InB3Sb2As2 (Cm)

This crystal was built from AlB3As4 (Cm; itself made from BAs by substitution) by replacing 50% of the As by Sb in an ordered pattern, then replacing Al by In.

How was it computed?
The geometry is from r2SCAN (our DFT code, 500 eV cutoff) under symmetry constraints. Values from PBEsol (our DFT code) and the machine-learned potential PET-OMAD-S follow a separate relaxation.

Computing times, on virtual CPUs of a shared Intel Xeon server
Method | k-points | One run
r2SCAN (our DFT code) | 11×11×6 | 3.6 min on 2 CPUs
PBEsol (our DFT code) | 11×11×6 | 3.8 min on 1 CPU
r2SCAN+SOC (our DFT code) | 11×11×6 | 3.5 min on 6 CPUs
HLE17 (VASP) | 11×11×6 | not given
HSE06 (VASP) | 6×6×3 | not given
PET-OMAD-S | n/a | under 1 s on 1 CPU
One run is the wall time to compute the 8-atom cell from scratch, at fixed geometry with those k-points, plus any analysis of its bands, orbitals and charges, which differs between methods.

The density of states is a broadened average over interpolated bands, and can be 20% or more from the value at the Fermi level itself.

Where are the atoms?
The crystal is monoclinic (Cm). Its primitive cell in fractional coordinates:
a, b, c = 6.427, 6.427, 7.01 Å; α, β, γ = 98.61°, 98.61°, 32.41°
B 0.2956 0.2956 0.3851
B 0.5653 0.5653 0.1758
B 0.8236 0.8236 0.983
In 0.0639 0.0639 0.718
As 0.9959 0.9959 0.0423
As 0.7391 0.7391 0.2339
Sb 0.2862 0.2862 0.7752
Sb 0.4804 0.4804 0.4366

What does the calculation predict?
Property | r2SCAN | PBEsol | PET-OMAD-S
Formation energy (eV/atom) | 0.331 | 0.377 | 0.354
Volume per atom (Å³) | 19.16 | 18.73 | 18.76
Bulk modulus (GPa) | n/a | n/a | 88
Density of states at E_F (states/eV per atom) | 0.15 | 0.18 | n/a
Highest phonon at Γ (cm⁻¹) | 624 | 637 | 617

It has no band gap in r2SCAN.

What is known of its stability?
At 0 K, r2SCAN finds no imaginary vibration at the zone centre. In r2SCAN it is unstable against its elements.